Computed properties of Pt2Pd3Si4 (P3m1)

Pt2Pd3Si4 was modelled from Pt2Ni3Si4 (P3m1; itself made from NiSi2 by substitution) by replacing Ni by Pd.

Structure relaxed by r2SCAN in our DFT code. Relaxed separately: the hybrid HSE06 (our DFT code), the machine-learned potential PET-OMat-S and mBEEF (VASP).

Computing times, on virtual CPUs of a shared AMD EPYC server
Method | k-points | One run
r2SCAN (our DFT code) | 11×11×3 | 64 s on 1 CPU
r2SCAN (VASP) | 11×11×3 | not given
mBEEF (VASP) | 11×11×3 | not given
r2SCAN+rVV10 (our DFT code) | 11×11×3 | 46 s on 1 CPU
HISS (our DFT code) | 10×10×3 | 76 s on 6 CPUs
HSE06 (our DFT code) | 10×10×3 | 58 s on 6 CPUs
PET-OMat-S | n/a | under 1 s on 1 CPU
One run is the wall time to compute the 9-atom cell from scratch, at fixed geometry with those k-points, plus any analysis of its bands, orbitals and charges, which differs between methods.

A machine-learned potential finds that this structure, once disturbed, distorts and gains at least 43 meV per atom. HSE06 tends to make a metal's bands too wide and its moments too large, so a GGA is often nearer to measurement. mBEEF is a meta-GGA that was fitted to molecules, solids and adsorption together. The density of states is a broadened average over interpolated bands, and can be 20% or more from the value at the Fermi level itself.

The crystal is trigonal (P3m1). Its primitive cell in extended XYZ format, in Å:
9
Lattice="3.621 0 0 -1.8105 3.1358 0 0 0 12.8" pbc="T T T"
Si 1.81 1.045 11.361
Si 0 0 9.986
Si 1.81 1.045 5.809
Si 0 2.091 1.506
Pd 0 0 12.53
Pd 1.81 1.045 8.894
Pd 0 2.091 4.37
Pt 0 2.091 7.031
Pt 0 0 2.513

At 0 K, PET-OMat-S finds it unstable, with imaginary vibration in a supercell of 36 atoms (down to 50i cm⁻¹).

Property | r2SCAN | HSE06 | PET-OMat-S | mBEEF
Formation energy (eV/atom) | −0.383 | −0.479 | −0.402 | −0.386
Volume per atom (Å³) | 16.15 | 15.88 | 16.41 | 15.70
Bulk modulus (GPa) | n/a | n/a | 124 | n/a
Density of states at E_F (states/eV per atom) | 0.39 | 0.29 | n/a | 0.38

It has no band gap in r2SCAN. It has none in HISS or HSE06 either.